Computed properties of In5As4Sb (R-3m)

The starting structure is that of InAs (Fm-3m), with 1/5 of the As replaced by Sb in one ordered arrangement.

We optimised the atoms and lattice with plane-wave r2SCAN in VASP, keeping the symmetry. We then ran the hybrid HSE06 (VASP) on the result. For comparison we relaxed it with PBEsol (VASP) and the machine-learned potential PET-OMAD-S.

Computing times, on virtual CPUs of a shared Intel Xeon server
Method | k-points | One run
r2SCAN (VASP) | 8×8×8 | 5 min on 8 CPUs
PBEsol (VASP) | 8×8×8 | 4.6 min on 2 CPUs
MS-B86bl (VASP) | 8×8×8 | 4.5 min on 6 CPUs
HSE06 (VASP) | 8×8×8 | 2.6 h on 16 CPUs
PET-OMAD-S | n/a | under 1 s on 1 CPU
One run is the wall time to compute the 10-atom cell from scratch, at fixed geometry with those k-points, plus any analysis of its bands, orbitals and charges, which differs between methods. HSE06 (VASP) takes its exact exchange from every second k-point along each axis.

HSE06 tends to make a metal's bands too wide and its moments too large, so a GGA is often nearer to measurement. The density of states is a broadened average over interpolated bands, and can be 20% or more from the value at the Fermi level itself.

data_In5As4Sb
_symmetry_space_group_name_H-M 'R-3m'
_symmetry_Int_Tables_number 166
_cell_length_a 4.05
_cell_length_b 4.05
_cell_length_c 50.77
_cell_angle_alpha 90
_cell_angle_beta 90
_cell_angle_gamma 120
loop_
_atom_site_label
_atom_site_fract_x
_atom_site_fract_y
_atom_site_fract_z
As1 0 0 0.0975
As2 0 0 0.301
In1 0 0 0.2059
In2 0 0 0.397
In3 0 0 0
Sb1 0 0 0.5

At 0 K, PET-OMAD-S finds no imaginary vibration in a supercell of 40 atoms.

Formation energy (eV/atom): r2SCAN gives −0.133, PBEsol gives −0.048, PET-OMAD-S gives −0.050
Volume per atom (Å³): r2SCAN gives 24.04, PBEsol gives 23.58, PET-OMAD-S gives 23.56
Bulk modulus (GPa): PET-OMAD-S gives 62
Density of states at E_F (states/eV per atom): r2SCAN gives 0.48, HSE06 gives 0.36, PBEsol gives 0.55

It has no band gap in r2SCAN. It has none in HSE06 either. The tight-binding model GFN1-xTB disagrees on the volume per atom, giving 20.01 Å³.